Sn4Te5Se3 (P3m1)

This crystal was derived from Sn4S5Se3 (P3m1; itself made from SnS2 by substitution) by replacing S by Te.

How was it computed?
Our DFT code relaxed the cell in rVV10, with our DFT code's soft PAW datasets, plane waves to 420 eV, Gaussian smearing of 0.1 eV. A copy was also relaxed with LDA (VASP).

Computing times, on virtual CPUs of a shared AMD EPYC server
Method | k-points | One run
rVV10 (our DFT code) | 5×5×5 | 91 s on 1 CPU
LDA (VASP) | 5×5×5 | not given
HSE06+D3(BJ) (our DFT code) | 3×3×3 | 2.4 min on 2 CPUs
One run is the wall time to compute the 12-atom cell from scratch, at fixed geometry with those k-points, plus any analysis of its bands, orbitals and charges, which differs between methods.

The density of states is a broadened average over interpolated bands, and can be 20% or more from the value at the Fermi level itself. The geometry comes from the rVV10 functional, which tends to make lattice constants too large, by up to about 3%.

Where are the atoms?
The crystal is trigonal (P3m1). Its primitive cell in extended XYZ format, in Å:
12
Lattice="8.6384 0 0 -4.3192 7.4811 0 0 0 5.6274" pbc="T T T"
Te 0 7.456 1.746
Te 2.138 3.753 1.746
Te 4.319 2.494 3.716
Te 0 0 1.761
Te -2.138 3.753 1.746
Se 2.15 6.229 4.01
Se -2.15 6.229 4.01
Se 0 2.505 4.01
Sn 0 4.987 5.437
Sn 2.102 1.214 5.613
Sn 4.319 5.053 5.613
Sn 6.536 1.214 5.613

What does the calculation predict?
Property | Method and value
Formation energy (eV/atom) | rVV10 gives −0.165, LDA gives −0.193
Volume per atom (Å³) | rVV10 gives 30.31, LDA gives 27.30
Density of states within 0.4 eV of E_F (states/eV per atom) | rVV10 gives 0.59, LDA gives 0.50

It has no band gap in rVV10, and the states at the Fermi level are mainly Te p and Se p. r2SCAN+D3(BJ) in the program VASP has no result, as it relaxes the crystal to another structure.